Relaxed structures: CaMgZn4As4

Shear strain was applied to CaMgZn4As4 between [100] and [010]. The strain is the decrease of the right angle between them, in hundredths of a radian. Indices refer to the conventional cell of the ordered crystal (P2/m). On the hexagonal axes of the simpler crystal in which Mg and Ca aren't told apart, [010] is of the type <11-20> and [100] is of the type <0001>. Only the atoms relaxed in the strained cells.

CaMgZn4As4 (P2/m), +0.75% shear strain between [100] and [010], relaxed in PBEsol:
{"group": "P-1", "cell": {"a": 4.085, "b": 6.799, "c": 7.04, "alpha": 89.62, "beta": 90.0, "gamma": 89.57}, "sites": [["As", "2i", 0.0001, 0.2383, 0.3446], ["As", "2i", 0.4982, 0.2589, 0.8272], ["Ca", "1a", 0, 0, 0], ["Mg", "1f", 0.5, 0, 0.5], ["Zn", "2i", 0.0029, 0.6161, 0.3321], ["Zn", "2i", 0.4989, 0.3605, 0.1684]]}

CaMgZn4As4 (P2/m), +1.5% shear strain between [100] and [010], relaxed in PBEsol:
{"group": "P-1", "cell": {"a": 4.085, "b": 6.799, "c": 7.04, "alpha": 89.62, "beta": 89.99, "gamma": 89.14}, "sites": [["As", "2i", 0.0003, 0.2383, 0.3446], ["As", "2i", 0.4963, 0.259, 0.8272], ["Ca", "1a", 0, 0, 0], ["Mg", "1f", 0.5, 0, 0.5], ["Zn", "2i", 0.0057, 0.6162, 0.3321], ["Zn", "2i", 0.4978, 0.3605, 0.1683]]}

CaMgZn4As4 (P2/m), +2.25% shear strain between [100] and [010], relaxed in PBEsol:
{"group": "P-1", "cell": {"a": 4.085, "b": 6.799, "c": 7.04, "alpha": 89.62, "beta": 89.99, "gamma": 88.71}, "sites": [["As", "2i", 0.0004, 0.2384, 0.3445], ["As", "2i", 0.4945, 0.259, 0.8272], ["Ca", "1a", 0, 0, 0], ["Mg", "1f", 0.5, 0, 0.5], ["Zn", "2i", 0.0085, 0.6162, 0.3322], ["Zn", "2i", 0.4968, 0.3605, 0.1683]]}
